Monoclinic BaSr5Se2Te4 from first principles

This crystal was built from Sr3SeTe2 (Immm) by replacing 16.7% of the Sr by Ba in an ordered pattern.

Method
The geometry is from r2SCAN (our DFT code, 500 eV cutoff) under symmetry constraints. Single-point runs followed with the hybrid HSE06 (our DFT code). Values from PBEsol (our DFT code) follow a separate relaxation.

Computing times, on virtual CPUs of a shared AMD EPYC server
Method | k-points | One run
r2SCAN (our DFT code) | 4×4×4 | 1.7 min on 1 CPU
PBEsol (our DFT code) | 4×4×4 | 59 s on 1 CPU
HSE06 (our DFT code) | 2×2×2 | 66 s on 1 CPU
DD-PBE0 (VASP) | 2×2×2 | not given
One run is the wall time to compute the 12-atom cell from scratch, at fixed geometry with those k-points, plus any analysis of its bands, orbitals and charges, which differs between methods. One run of DD-PBE0 (VASP) leaves out the run for its permittivity.

Spin-orbit coupling is left out of the properties listed below, though the crystal holds Te.

Structure
data_BaSr5Se2Te4
_symmetry_space_group_name_H-M 'C2/m'
_symmetry_Int_Tables_number 12
_cell_length_a 8.111
_cell_length_b 14.08
_cell_length_c 8.109
_cell_angle_alpha 90
_cell_angle_beta 109.58
_cell_angle_gamma 90
loop_
_atom_site_label
_atom_site_fract_x
_atom_site_fract_y
_atom_site_fract_z
Se1 0.7443 0 0.2542
Ba1 0 0 0
Sr1 0 0.5 0.5
Sr2 0 0.1552 0.5
Sr3 0 0.3431 0
Te1 0.2559 0.1726 0.255

Ba has 2 Se at 3.38 and 4 Te at 3.41 Å; Sr has 2 Se at 3.21 to 3.25 and 4 Te at 3.31 to 3.39 Å.

Properties
Property | Method and value
Band gap (eV) | r2SCAN gives 2.10, HSE06 gives 2.45, PBEsol gives 1.51
Formation energy (eV/atom) | r2SCAN gives −2.140, PBEsol gives −1.839
Volume per atom (Å³) | r2SCAN gives 36.35, PBEsol gives 34.79
Mean static permittivity | r2SCAN gives 11.1, PBEsol gives 12.2
Bulk modulus (GPa) | PBEsol gives 38
Harmonic-mean hole mass (m_e) | r2SCAN gives 0.43, PBEsol gives 0.37

In r2SCAN the gap is indirect; the valence edge is mainly Te p; the conduction edge is mainly Sr d and Ba d.

Stability
At 0 K, r2SCAN finds no imaginary vibration at the zone centre. Its r2SCAN energy of mixing from Sr3SeTe2 and Ba3SeTe2 in the Immm structure is +7 meV/atom.